Relaxed structures: RuIr5

In RuIr5, every Ir atom was replaced by Co, Cu, Rh or Pt. Each began in the structure of RuIr5, and the atoms and the lattice relaxed within its symmetry.

RuIr5 (Cmmm), relaxed in r2SCAN+rVV10 (our DFT code):
{"group": "Cmmm", "cell": {"a": 3.821, "b": 11.469, "c": 3.823}, "sites": [["Ir", "2c", 0, 0.5, 0.5], ["Ir", "4i", 0, 0.3356, 0], ["Ir", "4j", 0, 0.166, 0.5], ["Ru", "2a", 0, 0, 0]]}

RuIr5 (Cmmm), relaxed in LDA (SIESTA):
{"group": "Cmmm", "cell": {"a": 3.793, "b": 11.381, "c": 3.794}, "sites": [["Ir", "2c", 0, 0.5, 0.5], ["Ir", "4i", 0, 0.3355, 0], ["Ir", "4j", 0, 0.1659, 0.5], ["Ru", "2a", 0, 0, 0]]}

RuCo5 (Cmmm), spin-polarized, relaxed in r2SCAN+rVV10 (our DFT code):
{"group": "Cmmm", "cell": {"a": 3.591, "b": 10.691, "c": 3.566}, "sites": [["Co", "2c", 0, 0.5, 0.5], ["Co", "4i", 0, 0.3288, 0], ["Co", "4j", 0, 0.1716, 0.5], ["Ru", "2a", 0, 0, 0]]}

RuCu5 (Cmmm), relaxed in PBEsol (our DFT code):
{"group": "Cmmm", "cell": {"a": 3.669, "b": 10.587, "c": 3.637}, "sites": [["Cu", "2c", 0, 0.5, 0.5], ["Cu", "4i", 0, 0.3305, 0], ["Cu", "4j", 0, 0.169, 0.5], ["Ru", "2a", 0, 0, 0]]}

RuCu5 (Cmmm), relaxed in r2SCAN+rVV10 (our DFT code):
{"group": "Cmmm", "cell": {"a": 3.666, "b": 10.585, "c": 3.64}, "sites": [["Cu", "2c", 0, 0.5, 0.5], ["Cu", "4i", 0, 0.3302, 0], ["Cu", "4j", 0, 0.1692, 0.5], ["Ru", "2a", 0, 0, 0]]}

RuRh5 (Cmmm), relaxed in PBEsol (our DFT code):
{"group": "Cmmm", "cell": {"a": 3.773, "b": 11.343, "c": 3.778}, "sites": [["Rh", "2c", 0, 0.5, 0.5], ["Rh", "4i", 0, 0.3368, 0], ["Rh", "4j", 0, 0.166, 0.5], ["Ru", "2a", 0, 0, 0]]}

RuRh5 (Cmmm), relaxed in r2SCAN+rVV10 (our DFT code):
{"group": "Cmmm", "cell": {"a": 3.78, "b": 11.367, "c": 3.785}, "sites": [["Rh", "2c", 0, 0.5, 0.5], ["Rh", "4i", 0, 0.337, 0], ["Rh", "4j", 0, 0.166, 0.5], ["Ru", "2a", 0, 0, 0]]}

RuPt5 (Cmmm), relaxed in r2SCAN+rVV10 (our DFT code):
{"group": "Cmmm", "cell": {"a": 3.882, "b": 11.765, "c": 3.894}, "sites": [["Pt", "2c", 0, 0.5, 0.5], ["Pt", "4i", 0, 0.3366, 0], ["Pt", "4j", 0, 0.1637, 0.5], ["Ru", "2a", 0, 0, 0]]}

RuPt5 (Cmmm), relaxed in HSE06 (our DFT code):
{"group": "Cmmm", "cell": {"a": 3.863, "b": 11.812, "c": 3.895}, "sites": [["Pt", "2c", 0, 0.5, 0.5], ["Pt", "4i", 0, 0.3369, 0], ["Pt", "4j", 0, 0.1633, 0.5], ["Ru", "2a", 0, 0, 0]]}

RuPt5 (Cmmm), relaxed in LDA (SIESTA):
{"group": "Cmmm", "cell": {"a": 3.852, "b": 11.648, "c": 3.859}, "sites": [["Pt", "2c", 0, 0.5, 0.5], ["Pt", "4i", 0, 0.3363, 0], ["Pt", "4j", 0, 0.1639, 0.5], ["Ru", "2a", 0, 0, 0]]}

RuPt5 (Cmmm), held on the lattice of RuIr5, relaxed in r2SCAN (our DFT code):
{"group": "Cmmm", "cell": {"a": 3.832, "b": 11.502, "c": 3.833}, "sites": [["Pt", "2c", 0, 0.5, 0.5], ["Pt", "4i", 0, 0.3361, 0], ["Pt", "4j", 0, 0.164, 0.5], ["Ru", "2a", 0, 0, 0]]}

RuPt5 (Cmmm), held on the lattice of RuIr5, relaxed in PBEsol (our DFT code):
{"group": "Cmmm", "cell": {"a": 3.818, "b": 11.456, "c": 3.819}, "sites": [["Pt", "2c", 0, 0.5, 0.5], ["Pt", "4i", 0, 0.3359, 0], ["Pt", "4j", 0, 0.164, 0.5], ["Ru", "2a", 0, 0, 0]]}

RuPt5 (Cmmm), held on the lattice of RuIr5, relaxed in r2SCAN+rVV10 (our DFT code):
{"group": "Cmmm", "cell": {"a": 3.821, "b": 11.469, "c": 3.822}, "sites": [["Pt", "2c", 0, 0.5, 0.5], ["Pt", "4i", 0, 0.336, 0], ["Pt", "4j", 0, 0.1641, 0.5], ["Ru", "2a", 0, 0, 0]]}
